Relaxed structures: CrAsCl

In CrAsCl, every As atom was replaced by P or Sb. Each began in the structure of CrAsCl, and the atoms and the lattice relaxed within its symmetry.

CrPCl (P3m1), held on the lattice of CrAsCl, spin-polarized, relaxed in rev-vdW-DF2 (VASP):
{"group": "P3m1", "cell": {"a": 3.299, "c": 6.32}, "sites": [["Cl", "1a", 0, 0, 0.7354], ["Cr", "1b", "1/3", "2/3", 0.476], ["P", "1c", "2/3", "1/3", 0.2886]]}
